Crystal record: HfZrI4Cl4 (P2)

HfZrI4Cl4 was built from HfZrCl8 (P2; itself made from HfCl4 by substitution) by replacing 50% of the Cl by Br in an ordered pattern, then replacing Br by I.

PBE+D3(BJ): plane-wave DFT (VASP), gave the structure
PBE0: hybrid DFT (VASP), at the PBE+D3(BJ) geometry
SevenNet-l3i5+D3(BJ): machine-learned potential, relaxed for itself

Spin-orbit coupling is left out of the properties listed below, though the crystal holds I. The formation energy's elemental references include the I2 molecule.

The crystal is monoclinic (P2). Its primitive cell in extended XYZ format, in Å:
10
Lattice="6.5273 0 0.2964 0 8.0738 0 -1.5047 0 6.439" pbc="T T T"
Cl 1.438 4.809 2.069
Cl 3.585 4.809 4.666
Cl 3.456 1.253 4.845
Cl 1.566 1.253 1.891
I 4.884 7.03 1.643
I 0.138 7.03 5.093
I 4.797 3.06 1.712
I 0.225 3.06 5.023
Zr -0.752 5.292 3.22
Hf 2.511 2.773 3.368

At 0 K, PBE+D3(BJ) finds a vibration that is very soft or unstable, though local-orbital LDA in the program SIESTA finds no imaginary vibration at the zone centre.

Property | PBE+D3(BJ) | PBE0 | SevenNet-l3i5+D3(BJ)
Band gap (eV) | 1.91 | 3.56 | n/a
Formation energy (eV/atom) | −1.581 | n/a | −1.570
Volume per atom (Å³) | 34.29 | n/a | 34.08
Bulk modulus (GPa) | 10 | n/a | 10
Mean electronic permittivity | 4.28 | n/a | n/a
Shear modulus (GPa) | 6 | n/a | 5

In PBE+D3(BJ) the gap is nearly direct; the valence edge is mainly I p; the conduction edge is mainly Zr d. Local-orbital LDA in the program SIESTA disagrees on the volume per atom, giving 29.70 Å³.

Computing times, on virtual CPUs of a shared server
Method | k-points | One run
PBE+D3(BJ) (VASP) | 4×3×4 | not given
GLLB-SC (GPAW) | 4×3×4 | 2.4 min on 2 CPUs
PBE0 (VASP) | 2×2×2 | not given
SevenNet-l3i5+D3(BJ) | n/a | under 1 s on 1 CPU
One run is the wall time to compute the 10-atom cell from scratch, at fixed geometry with those k-points, plus any analysis of its bands, orbitals and charges, which differs between methods.